Relaxed structures: La9Ru4In5

In La9Ru4In5, one In atom in 10 (8-fold site) was replaced by Mg or Zn. All runs used one cell of 36 atoms, in which the atoms and the lattice relaxed.

La9Ru4In5 (I4/mmm), relaxed in HSE06:
{"group": "I4/mmm", "cell": {"a": 10.91, "c": 8.363}, "sites": [["In", "2b", 0, 0, 0.5], ["In", "8h", 0.2195, 0.2195, 0], ["La", "2a", 0, 0, 0], ["La", "16n", 0, 0.2798, 0.3013], ["Ru", "8i", 0, 0.3441, 0]]}

La9Ru4In5 (I4/mmm), relaxed in HISS:
{"group": "I4/mmm", "cell": {"a": 10.939, "c": 8.351}, "sites": [["In", "2b", 0, 0, 0.5], ["In", "8h", 0.2193, 0.2193, 0], ["La", "2a", 0, 0, 0], ["La", "16n", 0, 0.2801, 0.3015], ["Ru", "8i", 0, 0.3414, 0]]}

Mg substituting for In (8-fold site) in La9Ru4In5 (I4/mmm), 1 in 10, relaxed in r2SCAN:
{"group": "P4/mmm", "cell": {"a": 10.887, "c": 8.385}, "sites": [["In", "1c", 0.5, 0.5, 0], ["In", "4j", 0.2199, 0.2199, 0], ["In", "4k", 0.2781, 0.2781, 0.5], ["La", "1a", 0, 0, 0], ["La", "1d", 0.5, 0.5, 0.5], ["La", "8s", 0, 0.2808, 0.3], ["La", "8t", 0.222, 0.5, 0.1998], ["Mg", "1b", 0, 0, 0.5], ["Ru", "4l", 0, 0.3494, 0], ["Ru", "4o", 0.1521, 0.5, 0.5]]}

Mg substituting for In (8-fold site) in La9Ru4In5 (I4/mmm), 1 in 10, relaxed in PBEsol:
{"group": "P4/mmm", "cell": {"a": 10.63, "c": 8.334}, "sites": [["In", "1c", 0.5, 0.5, 0], ["In", "4j", 0.2199, 0.2199, 0], ["In", "4k", 0.279, 0.279, 0.5], ["La", "1a", 0, 0, 0], ["La", "1d", 0.5, 0.5, 0.5], ["La", "8s", 0, 0.278, 0.2988], ["La", "8t", 0.2241, 0.5, 0.2008], ["Mg", "1b", 0, 0, 0.5], ["Ru", "4l", 0, 0.3606, 0], ["Ru", "4o", 0.1389, 0.5, 0.5]]}

Mg substituting for In (8-fold site) in La9Ru4In5 (I4/mmm), 1 in 10, relaxed in HSE06:
{"group": "P4/mmm", "cell": {"a": 10.92, "c": 8.372}, "sites": [["In", "1c", 0.5, 0.5, 0], ["In", "4j", 0.2193, 0.2193, 0], ["In", "4k", 0.2788, 0.2788, 0.5], ["La", "1a", 0, 0, 0], ["La", "1d", 0.5, 0.5, 0.5], ["La", "8s", 0, 0.2821, 0.3011], ["La", "8t", 0.2207, 0.5, 0.1993], ["Mg", "1b", 0, 0, 0.5], ["Ru", "4l", 0, 0.3447, 0], ["Ru", "4o", 0.1561, 0.5, 0.5]]}

Mg substituting for In (8-fold site) in La9Ru4In5 (I4/mmm), 1 in 10, relaxed in HISS:
{"group": "P4/mmm", "cell": {"a": 10.952, "c": 8.365}, "sites": [["In", "1c", 0.5, 0.5, 0], ["In", "4j", 0.219, 0.219, 0], ["In", "4k", 0.2788, 0.2788, 0.5], ["La", "1a", 0, 0, 0], ["La", "1d", 0.5, 0.5, 0.5], ["La", "8s", 0, 0.2827, 0.3013], ["La", "8t", 0.2207, 0.5, 0.1994], ["Mg", "1b", 0, 0, 0.5], ["Ru", "4l", 0, 0.3423, 0], ["Ru", "4o", 0.1594, 0.5, 0.5]]}

Zn substituting for In (8-fold site) in La9Ru4In5 (I4/mmm), 1 in 10, relaxed in r2SCAN:
{"group": "P4/mmm", "cell": {"a": 10.831, "c": 8.375}, "sites": [["In", "1c", 0.5, 0.5, 0], ["In", "4j", 0.2208, 0.2208, 0], ["In", "4k", 0.28, 0.28, 0.5], ["La", "1a", 0, 0, 0], ["La", "1d", 0.5, 0.5, 0.5], ["La", "8s", 0, 0.2724, 0.302], ["La", "8t", 0.2179, 0.5, 0.2002], ["Ru", "4l", 0, 0.3465, 0], ["Ru", "4o", 0.1463, 0.5, 0.5], ["Zn", "1b", 0, 0, 0.5]]}

Zn substituting for In (8-fold site) in La9Ru4In5 (I4/mmm), 1 in 10, relaxed in PBEsol:
{"group": "P4/mmm", "cell": {"a": 10.575, "c": 8.335}, "sites": [["In", "1c", 0.5, 0.5, 0], ["In", "4j", 0.2205, 0.2205, 0], ["In", "4k", 0.2804, 0.2804, 0.5], ["La", "1a", 0, 0, 0], ["La", "1d", 0.5, 0.5, 0.5], ["La", "8s", 0, 0.2692, 0.2999], ["La", "8t", 0.2206, 0.5, 0.201], ["Ru", "4l", 0, 0.3583, 0], ["Ru", "4o", 0.1322, 0.5, 0.5], ["Zn", "1b", 0, 0, 0.5]]}

Zn substituting for In (8-fold site) in La9Ru4In5 (I4/mmm), 1 in 10, relaxed in HSE06:
{"group": "P4/mmm", "cell": {"a": 10.872, "c": 8.362}, "sites": [["In", "1c", 0.5, 0.5, 0], ["In", "4j", 0.2202, 0.2202, 0], ["In", "4k", 0.28, 0.28, 0.5], ["La", "1a", 0, 0, 0], ["La", "1d", 0.5, 0.5, 0.5], ["La", "8s", 0, 0.2754, 0.3028], ["La", "8t", 0.2175, 0.5, 0.1995], ["Ru", "4l", 0, 0.3424, 0], ["Ru", "4o", 0.1521, 0.5, 0.5], ["Zn", "1b", 0, 0, 0.5]]}

Zn substituting for In (8-fold site) in La9Ru4In5 (I4/mmm), 1 in 10, relaxed in HISS:
{"group": "P4/mmm", "cell": {"a": 10.906, "c": 8.351}, "sites": [["In", "1c", 0.5, 0.5, 0], ["In", "4j", 0.2199, 0.2199, 0], ["In", "4k", 0.28, 0.28, 0.5], ["La", "1a", 0, 0, 0], ["La", "1d", 0.5, 0.5, 0.5], ["La", "8s", 0, 0.2762, 0.303], ["La", "8t", 0.2176, 0.5, 0.1993], ["Ru", "4l", 0, 0.3396, 0], ["Ru", "4o", 0.1556, 0.5, 0.5], ["Zn", "1b", 0, 0, 0.5]]}
